Relaxed structures: CdZn4S5

Biaxial strain was applied to CdZn4S5 in the (10-10) plane. Positive strain is tensile. Indices refer to the conventional cell of the ordered crystal (R3m). The atoms and the rest of the lattice relaxed, so that the only stress is the imposed one.

CdZn4S5 (R3m), -2.4% biaxial strain in the (10-10) plane, relaxed in PBEsol (VASP):
{"group": "Cm", "cell": {"a": 6.806, "b": 3.749, "c": 15.634, "beta": 98.1}, "sites": [["Cd", "2a", 0.1274, 0, 0.3967], ["S", "2a", 0.0773, 0, 0.2369], ["S", "2a", 0.1944, 0.5, 0.0427], ["S", "2a", 0.2168, 0, 0.6562], ["S", "2a", 0.4543, 0.5, 0.8495], ["S", "2a", 0.4741, 0, 0.4636], ["Zn", "2a", 0.0074, 0, 0.9976], ["Zn", "2a", 0.0298, 0.5, 0.6113], ["Zn", "2a", 0.2348, 0.5, 0.1912], ["Zn", "2a", 0.2671, 0, 0.8043]]}

CdZn4S5 (R3m), -1.2% biaxial strain in the (10-10) plane, relaxed in PBEsol (VASP):
{"group": "Cm", "cell": {"a": 6.728, "b": 3.796, "c": 15.824, "beta": 98.03}, "sites": [["Cd", "2a", 0.13, 0, 0.3964], ["S", "2a", 0.0789, 0, 0.2375], ["S", "2a", 0.1875, 0.5, 0.0433], ["S", "2a", 0.2175, 0, 0.6567], ["S", "2a", 0.4522, 0.5, 0.85], ["S", "2a", 0.4814, 0, 0.464], ["Zn", "2a", 0.0027, 0, 0.9971], ["Zn", "2a", 0.0327, 0.5, 0.6106], ["Zn", "2a", 0.233, 0.5, 0.1907], ["Zn", "2a", 0.2674, 0, 0.8038]]}

CdZn4S5 (R3m), +1.2% biaxial strain in the (10-10) plane, relaxed in PBEsol (VASP):
{"group": "Cm", "cell": {"a": 6.583, "b": 3.888, "c": 16.203, "beta": 97.9}, "sites": [["Cd", "2a", 0.366, 0.5, 0.6041], ["S", "2a", 0.0053, 0.5, 0.5355], ["S", "2a", 0.0516, 0, 0.1491], ["S", "2a", 0.2798, 0.5, 0.3426], ["S", "2a", 0.3247, 0, 0.9557], ["S", "2a", 0.4202, 0.5, 0.7614], ["Zn", "2a", 0.0048, 0, 0.0038], ["Zn", "2a", 0.2316, 0.5, 0.1972], ["Zn", "2a", 0.2728, 0, 0.81], ["Zn", "2a", 0.4599, 0, 0.3905]]}

CdZn4S5 (R3m), +2.4% biaxial strain in the (10-10) plane, relaxed in PBEsol (VASP):
{"group": "Cm", "cell": {"a": 6.515, "b": 3.934, "c": 16.393, "beta": 97.85}, "sites": [["Cd", "2a", 0.3646, 0.5, 0.6042], ["S", "2a", 0.0538, 0, 0.1488], ["S", "2a", 0.2787, 0.5, 0.3423], ["S", "2a", 0.3304, 0, 0.9553], ["S", "2a", 0.4191, 0.5, 0.761], ["S", "2a", 0.4991, 0, 0.5353], ["Zn", "2a", 0.0082, 0, 0.0041], ["Zn", "2a", 0.2315, 0.5, 0.1976], ["Zn", "2a", 0.2748, 0, 0.8103], ["Zn", "2a", 0.4565, 0, 0.391]]}

CdZn4S5 (R3m), +2.4% biaxial strain in the (10-10) plane, other dimensions held, relaxed in PBEsol (VASP):
{"group": "Cm", "cell": {"a": 6.654, "b": 3.934, "c": 16.391, "beta": 97.78}, "sites": [["Cd", "2a", 0.134, 0, 0.3965], ["S", "2a", 0.0802, 0, 0.2388], ["S", "2a", 0.1755, 0.5, 0.0444], ["S", "2a", 0.22, 0, 0.6572], ["S", "2a", 0.4481, 0.5, 0.8508], ["S", "2a", 0.4942, 0, 0.4641], ["Zn", "2a", 0.0399, 0.5, 0.6092], ["Zn", "2a", 0.228, 0.5, 0.1901], ["Zn", "2a", 0.268, 0, 0.8026], ["Zn", "2a", 0.4954, 0.5, 0.9962]]}
